Relaxed structures: Sc5ZrSb6

One point defect at a time was put into Sc5ZrSb6: Sc vacancy (site 2 of 3); Sc vacancy (site 3 of 3). The perfect cell has 48 atoms. Its lattice was held, and the atoms relaxed.

Sc5ZrSb6 (C2/m), relaxed in r2SCAN+D3(BJ)-ATM:
{"group": "C2/m", "cell": {"a": 7.15, "b": 12.398, "c": 7.155, "beta": 109.44}, "sites": [["Sb", "4i", 0.2495, 0, 0.7501], ["Sb", "8j", 0.2496, 0.1668, 0.2496], ["Sc", "2a", 0, 0, 0], ["Sc", "4g", 0, 0.3337, 0], ["Sc", "4h", 0, 0.1668, 0.5], ["Zr", "2d", 0, 0.5, 0.5]]}

A neutral Sc vacancy (site 2 of 3) in Sc5ZrSb6 (C2/m), 48-atom cell, relaxed in r2SCAN:
{"group": "C2", "cell": {"a": 18.087, "b": 12.457, "c": 13.77, "beta": 128.52}, "sites": [["Sb", "4c", 0.0611, 0.7474, 0.6849], ["Sb", "4c", 0.0615, 0.0836, 0.6864], ["Sb", "4c", 0.0617, 0.4187, 0.6855], ["Sb", "4c", 0.0628, 0.5835, 0.1873], ["Sb", "4c", 0.063, 0.2503, 0.1879], ["Sb", "4c", 0.0633, 0.9164, 0.188], ["Sb", "4c", 0.1845, 0.5837, 0.5613], ["Sb", "4c", 0.1871, 0.0832, 0.0616], ["Sb", "4c", 0.1876, 0.4166, 0.0628], ["Sb", "4c", 0.1877, 0.75, 0.0629], ["Sb", "4c", 0.1878, 0.9164, 0.5631], ["Sb", "4c", 0.1879, 0.2501, 0.5627], ["Sc", "2a", 0, 0.0834, 0], ["Sc", "2a", 0, 0.4163, 0], ["Sc", "2a", 0, 0.7507, 0], ["Sc", "2b", 0, 0.2528, 0.5], ["Sc", "2b", 0, 0.9135, 0.5], ["Sc", "4c", 0.124, 0.9154, 0.8732], ["Sc", "4c", 0.1241, 0.4179, 0.3761], ["Sc", "4c", 0.1242, 0.5833, 0.8724], ["Sc", "4c", 0.1269, 0.0834, 0.3759], ["Sc", "4c", 0.2478, 0.4179, 0.7477], ["Sc", "4c", 0.2478, 0.7483, 0.7484], ["Sc", "4c", 0.2494, 0.0837, 0.7496], ["Zr", "4c", 0.1236, 0.7482, 0.3766], ["Zr", "4c", 0.1241, 0.2517, 0.8727]]}

A neutral Sc vacancy (site 2 of 3) in Sc5ZrSb6 (C2/m), 48-atom cell, relaxed in PBEsol:
{"group": "C2", "cell": {"a": 17.854, "b": 12.297, "c": 13.593, "beta": 128.54}, "sites": [["Sb", "4c", 0.0602, 0.744, 0.6813], ["Sb", "4c", 0.0602, 0.4221, 0.6816], ["Sb", "4c", 0.0604, 0.0832, 0.6857], ["Sb", "4c", 0.063, 0.5832, 0.1869], ["Sb", "4c", 0.0632, 0.9169, 0.1879], ["Sb", "4c", 0.0635, 0.2502, 0.1885], ["Sb", "4c", 0.181, 0.5834, 0.5605], ["Sb", "4c", 0.1865, 0.0831, 0.0595], ["Sb", "4c", 0.1874, 0.7501, 0.0625], ["Sb", "4c", 0.1876, 0.2503, 0.5627], ["Sb", "4c", 0.1879, 0.4169, 0.063], ["Sb", "4c", 0.1881, 0.9166, 0.5637], ["Sc", "2a", 0, 0.0838, 0], ["Sc", "2a", 0, 0.416, 0], ["Sc", "2a", 0, 0.7507, 0], ["Sc", "2b", 0, 0.2521, 0.5], ["Sc", "2b", 0, 0.9139, 0.5], ["Sc", "4c", 0.1235, 0.9141, 0.8718], ["Sc", "4c", 0.1241, 0.5832, 0.8729], ["Sc", "4c", 0.1244, 0.4178, 0.3758], ["Sc", "4c", 0.1284, 0.0832, 0.3768], ["Sc", "4c", 0.2484, 0.4179, 0.7488], ["Sc", "4c", 0.2485, 0.7482, 0.7494], ["Sc", "4c", 0.2488, 0.0839, 0.7494], ["Zr", "4c", 0.1236, 0.253, 0.8712], ["Zr", "4c", 0.124, 0.7486, 0.3763]]}

A neutral Sc vacancy (site 2 of 3) in Sc5ZrSb6 (C2/m), 48-atom cell, relaxed in r2SCAN+D3(BJ)-ATM:
{"group": "C2", "cell": {"a": 18.001, "b": 12.398, "c": 13.704, "beta": 128.53}, "sites": [["Sb", "4c", 0.061, 0.7465, 0.6841], ["Sb", "4c", 0.0612, 0.0834, 0.6861], ["Sb", "4c", 0.0613, 0.4197, 0.6844], ["Sb", "4c", 0.0628, 0.5834, 0.1871], ["Sb", "4c", 0.0632, 0.2503, 0.188], ["Sb", "4c", 0.0632, 0.9165, 0.1879], ["Sb", "4c", 0.1837, 0.5836, 0.5612], ["Sb", "4c", 0.187, 0.0831, 0.0611], ["Sb", "4c", 0.1875, 0.75, 0.0627], ["Sb", "4c", 0.1877, 0.4167, 0.0629], ["Sb", "4c", 0.1878, 0.2501, 0.5627], ["Sb", "4c", 0.1879, 0.9165, 0.5633], ["Sc", "2a", 0, 0.0835, 0], ["Sc", "2a", 0, 0.4162, 0], ["Sc", "2a", 0, 0.7507, 0], ["Sc", "2b", 0, 0.2528, 0.5], ["Sc", "2b", 0, 0.9134, 0.5], ["Sc", "4c", 0.1238, 0.9151, 0.8728], ["Sc", "4c", 0.1241, 0.4179, 0.3761], ["Sc", "4c", 0.1243, 0.5833, 0.8726], ["Sc", "4c", 0.1273, 0.0834, 0.3761], ["Sc", "4c", 0.248, 0.7483, 0.7487], ["Sc", "4c", 0.248, 0.4179, 0.748], ["Sc", "4c", 0.2493, 0.0838, 0.7496], ["Zr", "4c", 0.1237, 0.7482, 0.3766], ["Zr", "4c", 0.1239, 0.252, 0.8722]]}

A neutral Sc vacancy (site 3 of 3) in Sc5ZrSb6 (C2/m), 48-atom cell, relaxed in r2SCAN:
{"group": "C2", "cell": {"a": 18.087, "b": 12.457, "c": 13.77, "beta": 128.52}, "sites": [["Sb", "4c", 0.0615, 0.7062, 0.6846], ["Sb", "4c", 0.0615, 0.0416, 0.6863], ["Sb", "4c", 0.062, 0.3777, 0.6849], ["Sb", "4c", 0.0628, 0.2087, 0.1878], ["Sb", "4c", 0.0629, 0.5416, 0.1877], ["Sb", "4c", 0.063, 0.8746, 0.1876], ["Sb", "4c", 0.1852, 0.5413, 0.5621], ["Sb", "4c", 0.1872, 0.0416, 0.0613], ["Sb", "4c", 0.1873, 0.7083, 0.0624], ["Sb", "4c", 0.1874, 0.3752, 0.0626], ["Sb", "4c", 0.1878, 0.2084, 0.5625], ["Sb", "4c", 0.1879, 0.8748, 0.563], ["Sc", "2a", 0, 0.0414, 0], ["Sc", "2a", 0, 0.7087, 0], ["Sc", "2b", 0, 0.211, 0.5], ["Sc", "4c", 0.1239, 0.3763, 0.3762], ["Sc", "4c", 0.124, 0.8739, 0.8728], ["Sc", "4c", 0.1241, 0.5417, 0.872], ["Sc", "4c", 0.1241, 0.7072, 0.3763], ["Sc", "4c", 0.1246, 0.21, 0.873], ["Sc", "4c", 0.1263, 0.0411, 0.3751], ["Sc", "4c", 0.2481, 0.7069, 0.7484], ["Sc", "4c", 0.2495, 0.0419, 0.7499], ["Zr", "2a", 0, 0.3744, 0], ["Zr", "2b", 0, 0.8711, 0.5], ["Zr", "4c", 0.2469, 0.377, 0.7473]]}

A neutral Sc vacancy (site 3 of 3) in Sc5ZrSb6 (C2/m), 48-atom cell, relaxed in PBEsol:
{"group": "C2", "cell": {"a": 17.854, "b": 12.297, "c": 13.593, "beta": 128.54}, "sites": [["Sb", "4c", 0.0602, 0.3809, 0.6806], ["Sb", "4c", 0.0603, 0.7025, 0.681], ["Sb", "4c", 0.0607, 0.0419, 0.6865], ["Sb", "4c", 0.0628, 0.8748, 0.1876], ["Sb", "4c", 0.0631, 0.2083, 0.1885], ["Sb", "4c", 0.0633, 0.5419, 0.1881], ["Sb", "4c", 0.1811, 0.5416, 0.5607], ["Sb", "4c", 0.1863, 0.0418, 0.0588], ["Sb", "4c", 0.1873, 0.7081, 0.0619], ["Sb", "4c", 0.1878, 0.2082, 0.5625], ["Sb", "4c", 0.1879, 0.3751, 0.0628], ["Sb", "4c", 0.1884, 0.8748, 0.5636], ["Sc", "2a", 0, 0.0416, 0], ["Sc", "2a", 0, 0.7086, 0], ["Sc", "2b", 0, 0.2102, 0.5], ["Sc", "4c", 0.1235, 0.8724, 0.8713], ["Sc", "4c", 0.124, 0.2116, 0.8716], ["Sc", "4c", 0.124, 0.5414, 0.8726], ["Sc", "4c", 0.1243, 0.376, 0.376], ["Sc", "4c", 0.1244, 0.7078, 0.3761], ["Sc", "4c", 0.128, 0.041, 0.3761], ["Sc", "4c", 0.2487, 0.7067, 0.7494], ["Sc", "4c", 0.249, 0.042, 0.7498], ["Zr", "2a", 0, 0.3745, 0], ["Zr", "2b", 0, 0.872, 0.5], ["Zr", "4c", 0.2477, 0.3769, 0.7486]]}

A neutral Sc vacancy (site 3 of 3) in Sc5ZrSb6 (C2/m), 48-atom cell, relaxed in r2SCAN+D3(BJ)-ATM:
{"group": "C2", "cell": {"a": 18.001, "b": 12.398, "c": 13.704, "beta": 128.53}, "sites": [["Sb", "4c", 0.0612, 0.7052, 0.6839], ["Sb", "4c", 0.0613, 0.0417, 0.6863], ["Sb", "4c", 0.0615, 0.3785, 0.6838], ["Sb", "4c", 0.0629, 0.2086, 0.188], ["Sb", "4c", 0.0629, 0.8746, 0.1875], ["Sb", "4c", 0.063, 0.5417, 0.1878], ["Sb", "4c", 0.1842, 0.5414, 0.5617], ["Sb", "4c", 0.1869, 0.0417, 0.0606], ["Sb", "4c", 0.1873, 0.7083, 0.0622], ["Sb", "4c", 0.1876, 0.3751, 0.0626], ["Sb", "4c", 0.1878, 0.2082, 0.5625], ["Sb", "4c", 0.1881, 0.8748, 0.5632], ["Sc", "2a", 0, 0.0414, 0], ["Sc", "2a", 0, 0.7086, 0], ["Sc", "2b", 0, 0.2109, 0.5], ["Sc", "4c", 0.1238, 0.8735, 0.8724], ["Sc", "4c", 0.1239, 0.3762, 0.3761], ["Sc", "4c", 0.1241, 0.5416, 0.8722], ["Sc", "4c", 0.1241, 0.7074, 0.3762], ["Sc", "4c", 0.1244, 0.2104, 0.8725], ["Sc", "4c", 0.1267, 0.041, 0.3753], ["Sc", "4c", 0.2482, 0.7068, 0.7486], ["Sc", "4c", 0.2494, 0.0419, 0.75], ["Zr", "2a", 0, 0.3745, 0], ["Zr", "2b", 0, 0.8712, 0.5], ["Zr", "4c", 0.2471, 0.377, 0.7475]]}
